Relaxed structures: TaNbW2S8

In TaNbW2S8, one W atom in 4 (site 2 of 2) was replaced by Mo, Sb or Bi. All runs used one cell of 24 atoms, in which the atoms and the lattice relaxed.

TaNbW2S8 (Pmm2), relaxed in PBE+D3(BJ) (VASP):
{"group": "Pmm2", "cell": {"a": 3.23, "b": 11.962, "c": 5.606}, "sites": [["Nb", "1a", 0, 0, 0.1723], ["S", "2g", 0, 0.1291, 0.8293], ["S", "2g", 0, 0.3684, 0.1614], ["S", "2h", 0.5, 0.1318, 0.3393], ["S", "2h", 0.5, 0.3704, 0.6703], ["Ta", "1d", 0.5, 0.5, 0.329], ["W", "1b", 0, 0.5, 0.8345], ["W", "1c", 0.5, 0, 0.6638]]}

Mo substituting for W (site 2 of 2) in TaNbW2S8 (Pmm2), 1 in 4, relaxed in PBE+D3(BJ) (VASP):
{"group": "Amm2", "cell": {"a": 11.952, "b": 6.46, "c": 11.21}, "sites": [["Mo", "2a", 0, 0, 0.4179], ["Nb", "4d", 0, 0.249, 0.6643], ["S", "4c", 0.1313, 0, 0.0802], ["S", "4c", 0.1318, 0, 0.5806], ["S", "4c", 0.3703, 0, 0.4148], ["S", "4c", 0.3703, 0, 0.9148], ["S", "8f", 0.1292, 0.2497, 0.8354], ["S", "8f", 0.3682, 0.25, 0.6693], ["Ta", "2b", 0.5, 0, 0.0855], ["Ta", "2b", 0.5, 0, 0.5855], ["W", "2a", 0, 0, 0.9173], ["W", "4e", 0.5, 0.25, 0.8327]]}

Sb substituting for W (site 2 of 2) in TaNbW2S8 (Pmm2), 1 in 4, relaxed in PBE+D3(BJ) (VASP):
{"group": "Amm2", "cell": {"a": 11.972, "b": 6.61, "c": 11.382}, "sites": [["Nb", "4d", 0, 0.242, 0.669], ["S", "4c", 0.1275, 0, 0.0801], ["S", "4c", 0.1367, 0, 0.5932], ["S", "4c", 0.3723, 0, 0.4139], ["S", "4c", 0.3726, 0, 0.914], ["S", "8f", 0.134, 0.2303, 0.8303], ["S", "8f", 0.3704, 0.2497, 0.1684], ["Sb", "2a", 0, 0, 0.4186], ["Ta", "2b", 0.5, 0, 0.0848], ["Ta", "2b", 0.5, 0, 0.5845], ["W", "2a", 0, 0, 0.9131], ["W", "4e", 0.5, 0.2499, 0.332]]}

Bi substituting for W (site 2 of 2) in TaNbW2S8 (Pmm2), 1 in 4, relaxed in PBE+D3(BJ) (VASP):
{"group": "Amm2", "cell": {"a": 11.976, "b": 6.653, "c": 11.46}, "sites": [["Bi", "2a", 0, 0, 0.0816], ["Nb", "4d", 0, 0.2395, 0.8306], ["S", "4c", 0.1264, 0, 0.4208], ["S", "4c", 0.1393, 0, 0.9013], ["S", "4c", 0.3728, 0, 0.0858], ["S", "4c", 0.3733, 0, 0.5859], ["S", "8f", 0.1361, 0.2236, 0.6724], ["S", "8f", 0.3711, 0.2496, 0.3313], ["Ta", "2b", 0.5, 0, 0.415], ["Ta", "2b", 0.5, 0, 0.9152], ["W", "2a", 0, 0, 0.5892], ["W", "4e", 0.5, 0.2499, 0.1678]]}
